Relaxed structures: HfZrBr8

In HfZrBr8, every Hf atom was replaced by Ti or Sn. Each began in the structure of HfZrBr8, and the atoms and the lattice relaxed within its symmetry.

HfZrBr8 (P2), relaxed in r2SCAN+D3(BJ)-ATM (our DFT code):
{"group": "P2", "cell": {"a": 6.562, "b": 7.838, "c": 6.725, "beta": 108.62}, "sites": [["Br", "2e", 0.2308, 0.6372, 0.2526], ["Br", "2e", 0.2436, 0.1095, 0.2309], ["Br", "2e", 0.2529, 0.8883, 0.7697], ["Br", "2e", 0.2692, 0.3641, 0.7429], ["Hf", "1a", 0, 0.8406, 0], ["Zr", "1c", 0.5, 0.1612, 0]]}

HfZrBr8 (P2), relaxed in optB88-vdW (CP2K):
{"group": "P2", "cell": {"a": 6.537, "b": 7.76, "c": 6.65, "beta": 108.66}, "sites": [["Br", "2e", 0.2363, 0.6326, 0.2537], ["Br", "2e", 0.2431, 0.1117, 0.2371], ["Br", "2e", 0.253, 0.885, 0.7641], ["Br", "2e", 0.2625, 0.3695, 0.7409], ["Hf", "1a", 0, 0.8386, 0], ["Zr", "1c", 0.5, 0.1639, 0]]}

ZrTiBr8 (P2), relaxed in rVV10 (our DFT code):
{"group": "P2", "cell": {"a": 6.457, "b": 7.692, "c": 6.553, "beta": 108.33}, "sites": [["Br", "2e", 0.2303, 0.6368, 0.2467], ["Br", "2e", 0.2391, 0.1073, 0.2374], ["Br", "2e", 0.2471, 0.8827, 0.7662], ["Br", "2e", 0.2646, 0.3746, 0.7328], ["Ti", "1a", 0, 0.833, 0], ["Zr", "1c", 0.5, 0.1642, 0]]}

ZrTiBr8 (P2), relaxed in r2SCAN+D3(BJ) (our DFT code):
{"group": "P2", "cell": {"a": 6.435, "b": 7.723, "c": 6.598, "beta": 108.23}, "sites": [["Br", "2e", 0.2249, 0.6427, 0.2424], ["Br", "2e", 0.2388, 0.1049, 0.232], ["Br", "2e", 0.2469, 0.8849, 0.7715], ["Br", "2e", 0.27, 0.3686, 0.7366], ["Ti", "1a", 0, 0.8373, 0], ["Zr", "1c", 0.5, 0.1606, 0]]}

ZrTiBr8 (P2), relaxed in r2SCAN+D3(BJ)-ATM (our DFT code):
{"group": "P2", "cell": {"a": 6.444, "b": 7.757, "c": 6.622, "beta": 108.14}, "sites": [["Br", "2e", 0.2239, 0.6439, 0.2416], ["Br", "2e", 0.2386, 0.1043, 0.231], ["Br", "2e", 0.2471, 0.8855, 0.7725], ["Br", "2e", 0.2711, 0.3674, 0.7375], ["Ti", "1a", 0, 0.8378, 0], ["Zr", "1c", 0.5, 0.1601, 0]]}

ZrTiBr8 (P2), relaxed in optB88-vdW (CP2K):
{"group": "P2", "cell": {"a": 6.437, "b": 7.704, "c": 6.569, "beta": 108.18}, "sites": [["Br", "2e", 0.2295, 0.639, 0.2434], ["Br", "2e", 0.2388, 0.1067, 0.2362], ["Br", "2e", 0.2474, 0.8831, 0.7674], ["Br", "2e", 0.2651, 0.3722, 0.7358], ["Ti", "1a", 0, 0.835, 0], ["Zr", "1c", 0.5, 0.1629, 0]]}

ZrSnBr8 (P2), relaxed in rVV10 (our DFT code):
{"group": "P2", "cell": {"a": 6.579, "b": 7.769, "c": 6.636, "beta": 108.02}, "sites": [["Br", "2e", 0.2427, 0.6249, 0.2647], ["Br", "2e", 0.2449, 0.1134, 0.2399], ["Br", "2e", 0.2593, 0.8874, 0.7614], ["Br", "2e", 0.2677, 0.3744, 0.7363], ["Sn", "1a", 0, 0.8308, 0], ["Zr", "1c", 0.5, 0.1689, 0]]}

ZrSnBr8 (P2), relaxed in r2SCAN+D3(BJ) (our DFT code):
{"group": "P2", "cell": {"a": 6.561, "b": 7.79, "c": 6.699, "beta": 108.26}, "sites": [["Br", "2e", 0.2364, 0.634, 0.257], ["Br", "2e", 0.2425, 0.1094, 0.2318], ["Br", "2e", 0.2556, 0.8886, 0.7685], ["Br", "2e", 0.276, 0.3673, 0.7378], ["Sn", "1a", 0, 0.8377, 0], ["Zr", "1c", 0.5, 0.1638, 0]]}

ZrSnBr8 (P2), relaxed in r2SCAN+D3(BJ)-ATM (our DFT code):
{"group": "P2", "cell": {"a": 6.572, "b": 7.822, "c": 6.725, "beta": 108.22}, "sites": [["Br", "2e", 0.2357, 0.6352, 0.2561], ["Br", "2e", 0.2424, 0.1089, 0.2307], ["Br", "2e", 0.2555, 0.8891, 0.7695], ["Br", "2e", 0.2773, 0.3661, 0.7385], ["Sn", "1a", 0, 0.8382, 0], ["Zr", "1c", 0.5, 0.1632, 0]]}

ZrSnBr8 (P2), relaxed in optB88-vdW (CP2K):
{"group": "P2", "cell": {"a": 6.561, "b": 7.818, "c": 6.651, "beta": 107.63}, "sites": [["Br", "2e", 0.2434, 0.626, 0.2635], ["Br", "2e", 0.247, 0.1141, 0.2406], ["Br", "2e", 0.2608, 0.8892, 0.7624], ["Br", "2e", 0.2665, 0.3722, 0.7409], ["Sn", "1a", 0, 0.8279, 0], ["Zr", "1c", 0.5, 0.1694, 0]]}

ZrTiBr8 (P2), held on the lattice of HfZrBr8, relaxed in HSE06+D3 (VASP):
{"group": "P2", "cell": {"a": 6.595, "b": 8.046, "c": 6.863, "beta": 107.85}, "sites": [["Br", "2e", 0.2104, 0.6585, 0.2344], ["Br", "2e", 0.2373, 0.0998, 0.2182], ["Br", "2e", 0.2463, 0.8905, 0.7839], ["Br", "2e", 0.2866, 0.3521, 0.7436], ["Ti", "1a", 0, 0.8457, 0], ["Zr", "1c", 0.5, 0.1524, 0]]}

ZrTiBr8 (P2), held on the lattice of HfZrBr8, relaxed in rVV10 (our DFT code):
{"group": "P2", "cell": {"a": 6.57, "b": 7.76, "c": 6.65, "beta": 108.91}, "sites": [["Br", "2e", 0.2267, 0.6398, 0.2457], ["Br", "2e", 0.2422, 0.1065, 0.233], ["Br", "2e", 0.2434, 0.8839, 0.77], ["Br", "2e", 0.2685, 0.3714, 0.734], ["Ti", "1a", 0, 0.8347, 0], ["Zr", "1c", 0.5, 0.1621, 0]]}

ZrTiBr8 (P2), held on the lattice of HfZrBr8, relaxed in r2SCAN+D3(BJ) (our DFT code):
{"group": "P2", "cell": {"a": 6.553, "b": 7.805, "c": 6.703, "beta": 108.74}, "sites": [["Br", "2e", 0.221, 0.6467, 0.2408], ["Br", "2e", 0.2413, 0.1041, 0.2271], ["Br", "2e", 0.2436, 0.8862, 0.7757], ["Br", "2e", 0.2744, 0.3643, 0.7384], ["Ti", "1a", 0, 0.8397, 0], ["Zr", "1c", 0.5, 0.1578, 0]]}

ZrTiBr8 (P2), held on the lattice of HfZrBr8, relaxed in r2SCAN+D3(BJ)-ATM (our DFT code):
{"group": "P2", "cell": {"a": 6.562, "b": 7.839, "c": 6.725, "beta": 108.61}, "sites": [["Br", "2e", 0.2199, 0.648, 0.2401], ["Br", "2e", 0.2409, 0.1036, 0.2261], ["Br", "2e", 0.2439, 0.8868, 0.7766], ["Br", "2e", 0.2756, 0.3629, 0.7393], ["Ti", "1a", 0, 0.8403, 0], ["Zr", "1c", 0.5, 0.1572, 0]]}

ZrTiBr8 (P2), held on the lattice of HfZrBr8, relaxed in optB88-vdW (CP2K):
{"group": "P2", "cell": {"a": 6.538, "b": 7.76, "c": 6.652, "beta": 108.71}, "sites": [["Br", "2e", 0.2266, 0.6416, 0.2424], ["Br", "2e", 0.2415, 0.1062, 0.2324], ["Br", "2e", 0.244, 0.8841, 0.7706], ["Br", "2e", 0.2682, 0.3693, 0.7369], ["Ti", "1a", 0, 0.8367, 0], ["Zr", "1c", 0.5, 0.161, 0]]}
